Ca5Tl4Sn (P4/mmm)

This crystal was modelled from Ca5In4Sn (P4/mmm) by replacing In by Tl.

Structure relaxed by r2SCAN in our DFT code. Relaxed separately: the hybrid HSE06 (our DFT code), PBEsol (our DFT code) and the machine-learned potential MACE-MPA-0.

Computing times, on virtual CPUs of a shared Intel Xeon server
Method | k-points | One run
r2SCAN (our DFT code) | 8×8×2 | 1.9 min on 1 CPU
r2SCAN (VASP) | 8×8×2 | not given
PBEsol (our DFT code) | 8×8×2 | 75 s on 1 CPU
r2SCAN+SOC (our DFT code) | 8×8×2 | 93 s on 2 CPUs
HSE06 (our DFT code) | 8×8×2 | 89 s on 6 CPUs
MACE-MPA-0 | n/a | under 1 s on 1 CPU
One run is the wall time to compute the 10-atom cell from scratch, at fixed geometry with those k-points, plus any analysis of its bands, orbitals and charges, which differs between methods.

HSE06 tends to make a metal's bands too wide and its moments too large, so a GGA is often nearer to measurement. The density of states is a broadened average over interpolated bands, and can be 20% or more from the value at the Fermi level itself.

The crystal is tetragonal (P4/mmm). Its primitive cell in JSON:
{"lattice_angstrom": [[3.8677, 0.0, 0.0], [0.0, 3.8677, 0.0], [0.0, 0.0, 19.1452]], "species": ["Ca", "Ca", "Ca", "Ca", "Ca", "Tl", "Tl", "Tl", "Tl", "Sn"], "fractional": [[0.0, 0.0, 0.0], [0.0, 0.0, 0.1996], [0.0, 0.0, 0.8004], [0.0, 0.0, 0.3996], [0.0, 0.0, 0.6004], [0.5, 0.5, 0.1009], [0.5, 0.5, 0.8991], [0.5, 0.5, 0.2963], [0.5, 0.5, 0.7037], [0.5, 0.5, 0.5]]}

At 0 K, MACE-MPA-0 finds no imaginary vibration in a supercell of 40 atoms.

Property | r2SCAN | HSE06 | PBEsol | MACE-MPA-0
Formation energy (eV/atom) | −0.551 | −0.487 | −0.532 | −0.483
Volume per atom (Å³) | 28.64 | 29.33 | 27.79 | 29.41
Bulk modulus (GPa) | n/a | n/a | n/a | 30
Density of states at E_F (states/eV per atom) | 0.48 | 0.44 | 0.51 | n/a

It has no band gap in r2SCAN. It has none in HSE06 either. r2SCAN-L in the program VASP has no result, as it failed a test of convergence.